Relaxed structures: ZrTiN2

A uniaxial stress strained ZrTiN2 along [001]. Positive strain is tensile. The atoms and the rest of the lattice relaxed, so that the only stress is the imposed one.

ZrTiN2 (P4/mmm), -1.5% uniaxial strain along [001], relaxed in PBE (VASP):
{"group": "P4/mmm", "cell": {"a": 3.16, "c": 4.372}, "sites": [["N", "1b", 0, 0, 0.5], ["N", "1c", 0.5, 0.5, 0], ["Ti", "1d", 0.5, 0.5, 0.5], ["Zr", "1a", 0, 0, 0]]}

ZrTiN2 (P4/mmm), +1.5% uniaxial strain along [001], relaxed in PBE (VASP):
{"group": "P4/mmm", "cell": {"a": 3.143, "c": 4.505}, "sites": [["N", "1b", 0, 0, 0.5], ["N", "1c", 0.5, 0.5, 0], ["Ti", "1d", 0.5, 0.5, 0.5], ["Zr", "1a", 0, 0, 0]]}

ZrTiN2 (P4/mmm), +3% uniaxial strain along [001], relaxed in PBE (VASP):
{"group": "P4/mmm", "cell": {"a": 3.135, "c": 4.571}, "sites": [["N", "1b", 0, 0, 0.5], ["N", "1c", 0.5, 0.5, 0], ["Ti", "1d", 0.5, 0.5, 0.5], ["Zr", "1a", 0, 0, 0]]}

ZrTiN2 (P4/mmm), +3% uniaxial strain along [001], other dimensions held, relaxed in PBE (VASP):
{"group": "P4/mmm", "cell": {"a": 3.151, "c": 4.571}, "sites": [["N", "1b", 0, 0, 0.5], ["N", "1c", 0.5, 0.5, 0], ["Ti", "1d", 0.5, 0.5, 0.5], ["Zr", "1a", 0, 0, 0]]}
